Relaxed structures: Sr2HfRuO6

In Sr2HfRuO6, every Sr atom was replaced by Ca or Pb. Each began in the structure of Sr2HfRuO6, and the atoms and the lattice relaxed within its symmetry.

Ca2HfRuO6 (P4/mmm), held on the lattice of Sr2HfRuO6, spin-polarized, relaxed in PBE (VASP):
{"group": "P4/mmm", "cell": {"a": 4.059, "c": 8.108}, "sites": [["Ca", "2h", 0.5, 0.5, 0.2377], ["Hf", "1b", 0, 0, 0.5], ["O", "2e", 0, 0.5, 0.5], ["O", "2f", 0, 0.5, 0], ["O", "2g", 0, 0, 0.2441], ["Ru", "1a", 0, 0, 0]]}
